Computed properties of Fe2Ni9Sn (P4/mmm)

This crystal was built from Fe2Ni9Ge (P4/mmm) by replacing Ge by Pb, then replacing Pb by Sn.

Structure relaxed by PBEsol in the program VASP. Also run on that structure: the hybrid HSE06 (our DFT code).

Computing times, on virtual CPUs of a shared AMD EPYC server
Method | k-points | One run
PBEsol (VASP) | 8×8×3 | not given
mBEEF (VASP) | 8×8×3 | not given
r2SCAN (our DFT code) | 8×8×3 | 1.7 min on 6 CPUs
HSE06 (our DFT code) | 8×8×3 | 2.1 min on 12 CPUs
HISS (our DFT code) | 8×8×3 | 1.8 min on 12 CPUs
PBEsol+DMFT (w2dynamics) | 10×10×4 | not given
One run is the wall time to compute the 12-atom cell from scratch, at fixed geometry with those k-points, plus any analysis of its bands, orbitals and charges, which differs between methods. DMFT's k-points and times are for primitive cells, which can have fewer atoms, and one run covers its bands and all the iterations of its loop.

The orbital moments come from the runs for the magnetic anisotropy, which add spin-orbit coupling to each method's collinear density on a finer k-mesh than the one listed (in the first method, 18×18×6), with the spins along the crystal's main axis of symmetry. The element is Fe. Such a moment is a mean over its atoms, is positive along an atom's spin, and counts only what lies near the atom, in a way that differs between programs. In tests, PBEsol's were about right for Ni, but 25 to 40% below the measured ones for Fe and Co. HSE06 tends to make a metal's bands too wide and its moments too large, so a GGA is often nearer to measurement. Bulk Fe2Ni9Sn was computed with parallel spins. At its relaxed geometry under PBEsol, one antiparallel start ends about 25 meV per magnetic atom higher, and no other order was tried.

The crystal is tetragonal (P4/mmm). Its primitive cell in extended XYZ format, in Å:
12
Lattice="3.5674 0 0 0 3.5674 0 0 0 10.5834" pbc="T T T"
Fe 0 0 3.594
Fe 0 0 6.99
Ni 1.784 1.784 0
Ni 0 1.784 5.292
Ni 1.784 0 5.292
Ni 1.784 1.784 3.593
Ni 1.784 1.784 6.99
Ni 0 1.784 1.924
Ni 0 1.784 8.66
Ni 1.784 0 1.924
Ni 1.784 0 8.66
Sn 0 0 0

Method | Formation energy (eV/atom) | Spin moment per atom (μB) | Volume per atom (Å³) | Orbital moment of the most magnetic element (μB)
PBEsol | −0.111 | 0.83 | 11.22 | 0.052
HSE06 | n/a | 1.14 | n/a | n/a

It has no band gap in PBEsol, and the states at the Fermi level are mainly Ni d. It has none in HSE06 or HISS either. Dynamical mean-field theory (PBEsol+DMFT in w2dynamics; U = 6.6 eV and J = 0.82 eV on Fe d; U = 8.5 eV and J = 0.93 eV on Ni d) describes the paramagnet at 600 K. Such results depend on U and J. The paramagnet is a bad metal, in which d electrons of Fe scatter too strongly to form quasiparticles, so it has no mass enhancement. It has unscreened d moments of up to 2.5 μB.

At 0 K, PBEsol in our DFT code finds no imaginary vibration at the zone centre.